YPdGeSi (Cmcm)

YPdGeSi was built from YNiGeSi (Cmcm) by replacing Ni by Pd.

We optimised the atoms and lattice with plane-wave r2SCAN in VASP, keeping the symmetry. For comparison we relaxed it with PBEsol (VASP) and the machine-learned potential PET-OMat-S.

Computing times, on virtual CPUs of a shared Intel Xeon server
Method | k-points | One run
r2SCAN (VASP) | 9×9×9 | not given
r2SCAN (GPAW) | 9×9×9 | 23 min on 8 CPUs
PBEsol (VASP) | 9×9×9 | not given
r2SCAN-L (VASP) | 9×9×9 | not given
r2SCAN+rVV10 (VASP) | 9×9×9 | not given
PET-OMat-S | n/a | under 1 s on 1 CPU
One run is the wall time to compute the 8-atom cell from scratch, at fixed geometry with those k-points, plus any analysis of its bands, orbitals and charges, which differs between methods.

The density of states is a broadened average over interpolated bands, and can be 20% or more from the value at the Fermi level itself.

Property | r2SCAN | PBEsol | PET-OMat-S
Formation energy (eV/atom) | −0.835 | −0.862 | −0.790
Volume per atom (Å³) | 18.65 | 18.27 | 18.90
Bulk modulus (GPa) | n/a | n/a | 99
Density of states at E_F (states/eV per atom) | 0.28 | 0.31 | n/a

It has no band gap in r2SCAN.

At 0 K, PET-OMat-S finds no imaginary vibration in a supercell of 32 atoms.

data_YPdGeSi
_symmetry_space_group_name_H-M 'Cmcm'
_symmetry_Int_Tables_number 63
_cell_length_a 4.096
_cell_length_b 17.319
_cell_length_c 4.207
_cell_angle_alpha 90
_cell_angle_beta 90
_cell_angle_gamma 90
loop_
_atom_site_label
_atom_site_fract_x
_atom_site_fract_y
_atom_site_fract_z
Si1 0 0.252 0.25
Pd1 0 0.6783 0.25
Ge1 0 0.537 0.25
Y1 0 0.1053 0.75